Pt5Cu2Ni (R-3m)

This crystal was built from Ru5Co2Ni (R-3m; itself made from IrCoAl2 by substitution) by replacing Co by Cu, then replacing Ru by Pt.

The geometry is from PBEsol (VASP, 500 eV cutoff) under symmetry constraints. Single-point runs followed with r2SCAN (VASP). Values from the machine-learned potential MACE-MPA-0 follow a separate relaxation.

Computing times, on virtual CPUs of a shared Intel Xeon server
Method | k-points | One run
PBEsol (VASP) | 11×11×11 | not given
r2SCAN (VASP) | 11×11×11 | not given
MACE-MPA-0 | n/a | under 1 s on 1 CPU
PBEsol+DMFT (w2dynamics) | 10×10×10 | 12 min on 8 CPUs
One run is the wall time to compute the 8-atom cell from scratch, at fixed geometry with those k-points, plus any analysis of its bands, orbitals and charges, which differs between methods. DMFT's k-points and times are for primitive cells, which can have fewer atoms, and one run covers its bands and all the iterations of its loop.

A machine-learned potential finds that this structure, once disturbed, distorts and gains at least 94 meV per atom. The density of states is a broadened average over interpolated bands, and can be 20% or more from the value at the Fermi level itself. The spins were started parallel, and another order may lie lower.

data_Pt5Cu2Ni
_symmetry_space_group_name_H-M 'R-3m'
_symmetry_Int_Tables_number 166
_cell_length_a 4.258
_cell_length_b 4.258
_cell_length_c 20.91
_cell_angle_alpha 90
_cell_angle_beta 90
_cell_angle_gamma 120
loop_
_atom_site_label
_atom_site_fract_x
_atom_site_fract_y
_atom_site_fract_z
Cu1 0 0 0.2482
Ni1 0 0 0
Pt1 0 0 0.3714
Pt2 0 0 0.1193
Pt3 0 0 0.5

Method | Formation energy (eV/atom) | Spin moment per atom (μB) | Volume per atom (Å³) | Density of states at E_F (states/eV per atom)
PBEsol | 0.009 | 0.11 | 13.68 | 1.13
MACE-MPA-0 | −0.007 | n/a | 14.39 | n/a
r2SCAN | n/a | 0.25 | n/a | 0.89

It has no band gap in PBEsol, and the states at the Fermi level are mainly Pt d and Ni d. Dynamical mean-field theory (PBEsol+DMFT in w2dynamics; U = 8.5 eV and J = 0.93 eV on Ni d) describes the paramagnet at 600 K. Such results depend on U and J. The paramagnet is a Fermi liquid. It has a mass enhancement of 1.3 and no large unscreened d moment.

At 0 K, MACE-MPA-0 finds it unstable against strain.